Cubic Ba2OsAlO6 from first principles

This crystal was built from Sr2OsGaO6 (Fm-3m) by replacing Sr by Ba, then replacing Ga by Al.

How was it computed?
Our DFT code relaxed the cell in r2SCAN, with our DFT code's soft PAW datasets, plane waves to 500 eV, Gaussian smearing of 0.1 eV. That geometry also served for the hybrid HSE06 (VASP). A copy was also relaxed with PBEsol (our DFT code).

Computing times, on virtual CPUs of a shared Intel Xeon (Granite Rapids) server
Method | k-points | One run
r2SCAN (our DFT code) | 7×7×7 | 37 s on 1 CPU
r2SCAN (VASP) | 7×7×7 | not given
PBEsol (our DFT code) | 7×7×7 | 25 s on 1 CPU
LAK (VASP) | 7×7×7 | not given
HSE06 (VASP) | 4×4×4 | not given
One run is the wall time to compute the 10-atom cell from scratch, at fixed geometry with those k-points, plus any analysis of its bands, orbitals and charges, which differs between methods.

Spin-orbit coupling is left out of the properties listed below, though the crystal holds Os. Bulk Ba2OsAlO6 was computed with parallel spins. At its relaxed geometry under PBEsol, the lower of two antiparallel starts ends about 125 meV per magnetic atom lower, so the moment, gap and stability given are not the ground state's. That test may not hold for r2SCAN, which finds much larger moments. A review of the runs doubts the band gap, spin moment per atom, formation energy and volume per atom from LAK (VASP), as a missing or small moment may come from starting with too little spin, or none.

What does the calculation predict?
Property | r2SCAN | HSE06 | PBEsol
Band gap (eV) | 0.60 | 1.76 | 0.00
Formation energy (eV/atom) | −2.540 | n/a | −2.372
Spin moment per atom (μB) | 0.30 | 0.30 | 0.26
Volume per atom (Å³) | 12.39 | n/a | 12.17
Bulk modulus (GPa) | 180 | n/a | 173

In r2SCAN the valence edge is mainly Os d and O p; the conduction edge is mainly Os d. LAK in the program VASP disagrees on the spin moment per atom, giving 0.00 μB.

What is known of its stability?
At 0 K, PBEsol finds no imaginary vibration at the zone centre.

Where are the atoms?
{"space_group": "Fm-3m (No. 225)", "abc_angstrom": [7.914, 7.914, 7.914], "angles": [90, 90, 90], "sites": [["O", "24e", 0, 0, 0.2518], ["Al", "4b", 0, 0, 0.5], ["Ba", "8c", 0.25, 0.25, 0.25], ["Os", "4a", 0, 0, 0]]}